Orthorhombic Ga2HfO5 from first principles

Ga2HfO5 was modelled from Al2TiO5 (Cmcm) by replacing Al by Ga, then replacing Ti by Hf.

VASP relaxed the cell in r2SCAN, with PBE PAW potentials (O, Ga_d, Hf_pv), a 520 eV cutoff, Gaussian smearing of 0.02 eV. That geometry also served for the hybrid HSE06 (VASP). A copy was also relaxed with PBEsol (VASP).

Computing times, on virtual CPUs of a shared AMD EPYC server
Method | k-points | One run
r2SCAN (VASP) | 8×8×3 | 3.8 min on 8 CPUs
PBEsol (VASP) | 8×8×3 | 3.2 min on 4 CPUs
revTPSS (VASP) | 8×8×3 | 11 min on 4 CPUs
HSE06 (VASP) | 4×4×2 | 48 min on 16 CPUs
HSE06+BSE (VASP) | 7×7×2 | 33 min on 16 CPUs
One run is the wall time to compute the 16-atom cell from scratch, at fixed geometry with those k-points, plus any analysis of its bands, orbitals and charges, which differs between methods. The time of a method with +BSE in its name includes its semilocal bands and screening, but not the run whose gap it borrows.

A machine-learned potential finds that this structure, once disturbed, distorts and gains at least 6 meV per atom. Optical values are for the mean permittivity over polarisations, from direct transitions, broadened by 0.1 eV or more, and lack excitons, local fields and phonons. They have a k-mesh of their own (12×12×4), which can leave them a few per cent off. For HSE06 they come from the transitions of r2SCAN, all moved by the difference between the direct gaps, which can jump by a few tenths of an eV where that gap changes its k-point or its bands. The onset of absorption is not the band gap. In tests on known crystals, it was typically 23% too low in PBEsol and 8% too low in r2SCAN, but 9% too high with the hybrid HSE06.

Method | Band gap (eV) | Formation energy (eV/atom) | Volume per atom (Å³) | Onset of strong absorption (10 per μm), in eV
r2SCAN | 4.14 | −2.707 | 11.95 | 5.35
HSE06 | 5.20 | n/a | n/a | 6.27
PBEsol | 3.44 | −2.529 | 11.95 | 4.66

In r2SCAN the gap is nearly direct; the valence edge is mainly O p; the conduction edge is mainly Ga s and O s. The tight-binding model GFN1-xTB has no result, as it relaxes the parent to another structure. Excitons were added by the Bethe-Salpeter equation (HSE06+BSE, in VASP), on r2SCAN bands moved rigidly to the gap of HSE06. The equation's k-mesh and limited bands can put its refractive index 5% off, or 10% near the absorption edge. HSE06's gap is often 1 to 3 eV too narrow in a wide-gap crystal, and about 1 eV in a thin film, which puts the excitons too low by as much, and an index up to 15% too high. In HSE06+BSE, the mean refractive index at 589 nm is 1.97.

At 0 K, the machine-learned potential SevenNet-l3i5 finds it unstable, with imaginary vibration in a supercell of 64 atoms (down to 92i cm⁻¹).

The crystal is orthorhombic (Cmcm). Its primitive cell in POSCAR format:
Ga2HfO5
1.0
1.85 -4.9629 0
1.85 4.9629 0
0 0 10.4157
O Ga Hf
10 4 2
Direct
0.7656 0.2344 0.25
0.2344 0.7656 0.75
0.9575 0.0425 0.6157
0.0425 0.9575 0.3843
0.0425 0.9575 0.1157
0.9575 0.0425 0.8843
0.6936 0.3064 0.5693
0.3064 0.6936 0.4307
0.3064 0.6936 0.0693
0.6936 0.3064 0.9307
0.8647 0.1353 0.0515
0.1353 0.8647 0.9485
0.1353 0.8647 0.5515
0.8647 0.1353 0.4485
0.1856 0.8144 0.25
0.8144 0.1856 0.75